Crystal record: TaNb2TiN4 (R3m)

This crystal was built from TaNb2VN4 (R3m; itself made from NbN by substitution) by replacing V by Ti.

How was it computed?
The geometry is from PBE (VASP, 520 eV cutoff) under symmetry constraints. Values from the machine-learned potential PET-MAD-S 1.6 follow a separate relaxation.

Computing times, on virtual CPUs of a shared server
Method | k-points | One run
PBE (VASP) | 13×13×13 | 3.7 min on 4 CPUs
LAK (VASP) | 13×13×13 | 3.3 min on 8 CPUs
PET-MAD-S 1.6 | n/a | under 1 s on 1 CPU
One run is the wall time to compute the 8-atom cell from scratch, at fixed geometry with those k-points, plus any analysis of its bands, orbitals and charges, which differs between methods.

A machine-learned potential finds that this structure, once disturbed, distorts and gains at least 42 meV per atom. The density of states is a broadened average over interpolated bands, and can be 20% or more from the value at the Fermi level itself.

Where are the atoms?
Trigonal, R3m (No. 160, hexagonal axes), with a = 3.090 Å, c = 30.520 Å
N 3a (0, 0, 0.9984), 3a (0, 0, 0.7482), 3a (0, 0, 0.5006), 3a (0, 0, 0.2528)
Ti 3a (0, 0, 0.6244)
Nb 3a (0, 0, 0.1249), 3a (0, 0, 0.8770)
Ta 3a (0, 0, 0.3738)

What does the calculation predict?
Property | Method and value
Formation energy (eV/atom) | PBE gives −1.159, PET-MAD-S 1.6 gives −1.333
Volume per atom (Å³) | PBE gives 10.51, PET-MAD-S 1.6 gives 10.52
Bulk modulus (GPa) | PET-MAD-S 1.6 gives 247
Density of states at E_F (states/eV per atom) | PBE gives 0.45

It has no band gap in PBE, and the states at the Fermi level are mainly Nb d and Ti d.

What is known of its stability?
At 0 K, PET-MAD-S 1.6 finds it unstable, with imaginary vibration in a supercell of 32 atoms (down to 216i cm⁻¹).